Relaxed structures: HfPd2Cu

One point defect at a time was put into HfPd2Cu: Cu vacancy; Pd vacancy. The perfect cell has 32 atoms. Its lattice was held, and the atoms relaxed.

A neutral Cu vacancy in HfPd2Cu (P4/mmm), 32-atom cell, relaxed in r2SCAN:
{"group": "I4/mmm", "cell": {"a": 9.466, "c": 11.169}, "sites": [["Cu", "2b", 0, 0, 0.5], ["Cu", "4c", 0, 0.5, 0], ["Cu", "8h", 0.249, 0.249, 0], ["Hf", "4d", 0, 0.5, 0.25], ["Hf", "4e", 0, 0, 0.2439], ["Hf", "8f", 0.25, 0.25, 0.25], ["Pd", "16n", 0, 0.248, 0.3803], ["Pd", "16n", 0, 0.2525, 0.1192]]}

A neutral Cu vacancy in HfPd2Cu (P4/mmm), 32-atom cell, relaxed in PBEsol:
{"group": "I4/mmm", "cell": {"a": 9.408, "c": 11.091}, "sites": [["Cu", "2b", 0, 0, 0.5], ["Cu", "4c", 0, 0.5, 0], ["Cu", "8h", 0.2493, 0.2493, 0], ["Hf", "4d", 0, 0.5, 0.25], ["Hf", "4e", 0, 0, 0.244], ["Hf", "8f", 0.25, 0.25, 0.25], ["Pd", "16n", 0, 0.2481, 0.3803], ["Pd", "16n", 0, 0.252, 0.1191]]}

A neutral Pd vacancy in HfPd2Cu (P4/mmm), 32-atom cell, relaxed in r2SCAN:
{"group": "I4mm", "cell": {"a": 9.466, "c": 11.169}, "sites": [["Cu", "8d", 0, 0.2448, 0.248], ["Cu", "8d", 0, 0.2493, 0.7504], ["Hf", "8d", 0, 0.2479, 0.0015], ["Hf", "8d", 0, 0.2498, 0.499], ["Pd", "2a", 0, 0, 0.3648], ["Pd", "2a", 0, 0, 0.6314], ["Pd", "2a", 0, 0, 0.8742], ["Pd", "4b", 0, 0.5, 0.1317], ["Pd", "4b", 0, 0.5, 0.3713], ["Pd", "8c", 0.2477, 0.2477, 0.1304], ["Pd", "8c", 0.2478, 0.2478, 0.3688]]}

A neutral Pd vacancy in HfPd2Cu (P4/mmm), 32-atom cell, relaxed in PBEsol:
{"group": "I4mm", "cell": {"a": 9.408, "c": 11.091}, "sites": [["Cu", "8d", 0, 0.2454, 0.2481], ["Cu", "8d", 0, 0.2497, 0.7505], ["Hf", "8d", 0, 0.2475, 0.0017], ["Hf", "8d", 0, 0.2498, 0.499], ["Pd", "2a", 0, 0, 0.3643], ["Pd", "2a", 0, 0, 0.6311], ["Pd", "2a", 0, 0, 0.8729], ["Pd", "4b", 0, 0.5, 0.1317], ["Pd", "4b", 0, 0.5, 0.3714], ["Pd", "8c", 0.2483, 0.2483, 0.369], ["Pd", "8c", 0.2483, 0.2483, 0.1305]]}
